Relaxed structures: CsNa2TaS4

In CsNa2TaS4, a fraction x of the S atoms was replaced by Se. Every composition used one cell of 8 atoms with 4 of these sites, and the atoms and the lattice relaxed.

CsNa2TaSeS3 (Cm), relaxed in r2SCAN (GPAW):
{"group": "Cm", "cell": {"a": 9.03, "b": 10.183, "c": 6.863, "beta": 129.63}, "sites": [["Cs", "2a", 0.4914, 0.5, 0.9825], ["Na", "4b", 0.4828, 0.2423, 0.5015], ["S", "2a", 0.0346, 0.5, 0.3586], ["S", "4b", 0.1589, 0.3186, 0.0103], ["Se", "2a", 0.1792, 0, 0.6269], ["Ta", "2a", 0.0114, 0.5, 0.0083]]}

CsNa2TaSeS3 (Cm), relaxed in HSE06 (VASP):
{"group": "Cm", "cell": {"a": 9.136, "b": 10.226, "c": 6.885, "beta": 130.0}, "sites": [["Cs", "2a", 0.4914, 0.5, 0.9842], ["Na", "4b", 0.4858, 0.2426, 0.5], ["S", "2a", 0.0368, 0.5, 0.3592], ["S", "4b", 0.1552, 0.3195, 0.0093], ["Se", "2a", 0.1791, 0, 0.6296], ["Ta", "2a", 0.0107, 0.5, 0.0084]]}

CsNa2TaSe2S2 (Fmm2), relaxed in r2SCAN (GPAW):
{"group": "Fmm2", "cell": {"a": 10.099, "b": 10.849, "c": 9.032}, "sites": [["Cs", "4a", 0, 0, 0.9976], ["Na", "8b", 0.25, 0.25, 0.2863], ["S", "8d", 0.1817, 0, 0.3383], ["Se", "8c", 0, 0.185, 0.6338], ["Ta", "4a", 0, 0, 0.4854]]}

CsNa2TaSe2S2 (Fmm2), relaxed in HSE06 (VASP):
{"group": "Fmm2", "cell": {"a": 10.199, "b": 10.796, "c": 9.158}, "sites": [["Cs", "4a", 0, 0, 0.9995], ["Na", "8b", 0.25, 0.25, 0.2774], ["S", "8d", 0.1801, 0, 0.3435], ["Se", "8c", 0, 0.1843, 0.6357], ["Ta", "4a", 0, 0, 0.4873]]}

CsNa2TaSe3S (Cm), relaxed in r2SCAN (GPAW):
{"group": "Cm", "cell": {"a": 9.165, "b": 10.79, "c": 6.796, "beta": 129.93}, "sites": [["Cs", "2a", 0.0124, 0, 0.0225], ["Na", "4b", 0.4826, 0.2441, 0.5004], ["S", "2a", 0.4852, 0, 0.6433], ["Se", "2a", 0.3316, 0.5, 0.3727], ["Se", "4b", 0.3514, 0.184, 0.9849], ["Ta", "2a", 0.0028, 0.5, 0.991]]}

CsNa2TaSe4 (I-42m), relaxed in r2SCAN (GPAW):
{"group": "I-42m", "cell": {"a": 7.594, "c": 9.237}, "sites": [["Cs", "2a", 0, 0, 0], ["Na", "4d", 0, 0.5, 0.25], ["Se", "8i", 0.1832, 0.1832, 0.351], ["Ta", "2b", 0, 0, 0.5]]}

CsNa2TaSe4 (I-42m), relaxed in HSE06 (VASP):
{"group": "I-42m", "cell": {"a": 7.604, "c": 9.339}, "sites": [["Cs", "2a", 0, 0, 0], ["Na", "4d", 0, 0.5, 0.25], ["Se", "8i", 0.1824, 0.1824, 0.3526], ["Ta", "2b", 0, 0, 0.5]]}
